Relaxed structures: TaV2

One point defect at a time was put into TaV2: V vacancy; Ta vacancy; N interstitial. The perfect cell has 24 atoms. Its lattice was held, and the atoms relaxed.

A neutral V vacancy in TaV2 (Fd-3m), 24-atom cell, relaxed in r2SCAN:
{"group": "R-3m", "cell": {"a": 10.042, "c": 12.298}, "sites": [["Ta", "6c", 0, 0, 0.13], ["Ta", "18h", 0.012, 0.506, 0.877], ["V", "9d", 0, 0.5, 0.5], ["V", "18f", 0, 0.2518, 0], ["V", "18h", 0.0825, 0.1649, 0.6534]]}

A neutral Ta vacancy in TaV2 (Fd-3m), 24-atom cell, relaxed in r2SCAN:
{"group": "P-43m", "cell": {"a": 7.101}, "sites": [["Ta", "3c", 0, 0.5, 0.5], ["Ta", "4e", 0.2566, 0.2566, 0.7434], ["V", "4e", 0.3741, 0.3741, 0.3741], ["V", "12i", 0.1273, 0.1273, 0.3802]]}

A neutral N interstitial in TaV2 (Fd-3m), 24-atom cell, relaxed in r2SCAN:
25
Lattice="-7.1005 0 0 0 0 7.1005 0 7.1005 0" pbc="T T T"
Ta -3.554 3.521 0.044
V -2.702 0.86 0.838
V -6.198 4.424 0.885
V -4.442 6.202 0.893
V -0.96 2.682 0.96
Ta -1.703 5.516 1.703
Ta -5.393 1.736 1.776
N -2.279 3.771 2.279
V -0.838 0.86 2.702
V -4.415 4.341 2.663
V -6.203 6.174 2.667
V -2.83 2.178 2.83
Ta -0.044 3.521 3.554
Ta -3.601 6.93 3.601
V -2.663 4.341 4.415
V -0.893 6.202 4.442
V -6.22 0.857 4.467
V -4.489 2.623 4.489
Ta -5.327 5.268 5.327
Ta -1.776 1.736 5.393
V -4.467 0.857 6.22
V -6.236 2.657 6.236
V -0.885 4.424 6.198
V -2.667 6.174 6.203
Ta -7.085 0.016 7.085

A neutral N interstitial in TaV2 (Fd-3m), 24-atom cell, relaxed in PBE:
25
Lattice="-7.1325 0 0 0 0 7.1325 0 7.1325 0" pbc="T T T"
Ta -3.572 3.536 0.042
V -2.709 0.865 0.839
V -6.227 4.442 0.89
V -4.462 6.229 0.898
V -0.968 2.698 0.968
Ta -1.708 5.545 1.708
Ta -5.415 1.744 1.785
N -2.289 3.791 2.289
V -0.839 0.865 2.709
V -4.435 4.359 2.673
V -6.229 6.202 2.679
V -2.846 2.189 2.846
Ta -0.042 3.536 3.572
Ta -3.617 6.959 3.617
V -2.673 4.359 4.435
V -6.249 0.858 4.488
V -4.512 2.639 4.512
V -0.898 6.229 4.462
Ta -1.785 1.744 5.415
Ta -5.352 5.291 5.352
V -4.488 0.858 6.249
V -0.89 4.442 6.227
V -2.679 6.202 6.229
V -6.265 2.669 6.265
Ta -7.115 0.017 7.115
